Relaxed structures: Cu2CdGeSe2Te2

In Cu2CdGeSe2Te2, every Cu atom was replaced by Li or Au. Each began in the structure of Cu2CdGeSe2Te2, and the atoms and the lattice relaxed within its symmetry.

Cu2CdGeSe2Te2 (C2), relaxed in PBEsol (our DFT code):
{"group": "C2", "cell": {"a": 12.804, "b": 5.935, "c": 5.928, "beta": 116.61}, "sites": [["Cd", "2a", 0, 0.4891, 0], ["Cu", "4c", 0.25, 0.9958, 0.2769], ["Ge", "2b", 0, 0.0259, 0.5], ["Se", "4c", 0.1352, 0.2405, 0.3961], ["Te", "4c", 0.1415, 0.7701, 0.8728]]}

Cu2CdGeSe2Te2 (C2), relaxed in LDA (SIESTA):
{"group": "C2", "cell": {"a": 12.794, "b": 5.934, "c": 5.926, "beta": 116.69}, "sites": [["Cd", "2a", 0, 0.4897, 0], ["Cu", "4c", 0.2499, 0.9957, 0.2766], ["Ge", "2b", 0, 0.0254, 0.5], ["Se", "4c", 0.135, 0.2427, 0.3933], ["Te", "4c", 0.1413, 0.7681, 0.8742]]}

Li2CdGeSe2Te2 (C2), relaxed in LDA (SIESTA):
{"group": "C2", "cell": {"a": 13.041, "b": 5.962, "c": 5.96, "beta": 115.27}, "sites": [["Cd", "2a", 0, 0.5047, 0], ["Ge", "2b", 0, 0.0241, 0.5], ["Li", "4c", 0.2485, 0.9847, 0.2932], ["Se", "4c", 0.122, 0.2408, 0.3763], ["Te", "4c", 0.1395, 0.7741, 0.8591]]}

Au2CdGeSe2Te2 (C2), relaxed in LDA (SIESTA):
{"group": "C2", "cell": {"a": 12.592, "b": 5.888, "c": 6.441, "beta": 119.74}, "sites": [["Au", "4c", 0.2108, 0.9013, 0.2485], ["Cd", "2a", 0, 0.5963, 0], ["Ge", "2b", 0, 0.0708, 0.5], ["Se", "4c", 0.118, 0.262, 0.344], ["Te", "4c", 0.1483, 0.7671, 0.8116]]}
